Relaxed structures: BiPd

Biaxial strain was applied to BiPd in the (100) plane. Positive strain is tensile. The atoms and the rest of the lattice relaxed, so that the only stress is the imposed one.

BiPd (Cmc21), relaxed in PBEsol (VASP):
{"group": "Cmc2_1", "cell": {"a": 8.765, "b": 7.196, "c": 10.591}, "sites": [["Bi", "4a", 0, 0.1212, 0.9923], ["Bi", "4a", 0, 0.3666, 0.4996], ["Bi", "8b", 0.2277, 0.3785, 0.779], ["Pd", "4a", 0, 0.0864, 0.7209], ["Pd", "4a", 0, 0.3261, 0.2276], ["Pd", "8b", 0.2459, 0.3762, 0.0568]]}

BiPd (Cmc21), -1.6% biaxial strain in the (100) plane, relaxed in PBEsol (VASP):
{"group": "Cmc2_1", "cell": {"a": 8.974, "b": 7.081, "c": 10.422}, "sites": [["Bi", "4a", 0, 0.1215, 0.9912], ["Bi", "4a", 0, 0.3706, 0.5023], ["Bi", "8b", 0.2318, 0.3781, 0.7794], ["Pd", "4a", 0, 0.0896, 0.7196], ["Pd", "4a", 0, 0.3313, 0.2267], ["Pd", "8b", 0.2471, 0.374, 0.0568]]}

BiPd (Cmc21), -0.8% biaxial strain in the (100) plane, relaxed in PBEsol (VASP):
{"group": "Cmc2_1", "cell": {"a": 8.868, "b": 7.139, "c": 10.506}, "sites": [["Bi", "4a", 0, 0.1214, 0.9917], ["Bi", "4a", 0, 0.3687, 0.5011], ["Bi", "8b", 0.2296, 0.3782, 0.7791], ["Pd", "4a", 0, 0.0878, 0.7202], ["Pd", "4a", 0, 0.3287, 0.2272], ["Pd", "8b", 0.2465, 0.375, 0.0567]]}

BiPd (Cmc21), +0.8% biaxial strain in the (100) plane, relaxed in PBEsol (VASP):
{"group": "Cmc2_1", "cell": {"a": 8.664, "b": 7.254, "c": 10.676}, "sites": [["Bi", "4a", 0, 0.1213, 0.9926], ["Bi", "4a", 0, 0.3644, 0.4978], ["Bi", "8b", 0.2258, 0.3787, 0.7792], ["Pd", "4a", 0, 0.0853, 0.7215], ["Pd", "4a", 0, 0.3237, 0.2278], ["Pd", "8b", 0.2453, 0.3778, 0.057]]}

BiPd (Cmc21), +1.6% biaxial strain in the (100) plane, relaxed in PBEsol (VASP):
{"group": "Cmc2_1", "cell": {"a": 8.565, "b": 7.312, "c": 10.761}, "sites": [["Bi", "4a", 0, 0.1216, 0.9932], ["Bi", "4a", 0, 0.3618, 0.496], ["Bi", "8b", 0.2238, 0.3793, 0.7792], ["Pd", "4a", 0, 0.0847, 0.7221], ["Pd", "4a", 0, 0.3212, 0.2282], ["Pd", "8b", 0.2445, 0.3796, 0.0571]]}

BiPd (Cmc21), +1.6% biaxial strain in the (100) plane, other dimensions held, relaxed in PBEsol (VASP):
{"group": "Cmc2_1", "cell": {"a": 8.765, "b": 7.312, "c": 10.761}, "sites": [["Bi", "4a", 0, 0.1218, 0.9937], ["Bi", "4a", 0, 0.3645, 0.4984], ["Bi", "8b", 0.2269, 0.3785, 0.778], ["Pd", "4a", 0, 0.0852, 0.7209], ["Pd", "4a", 0, 0.3235, 0.2275], ["Pd", "8b", 0.2455, 0.3778, 0.0577]]}
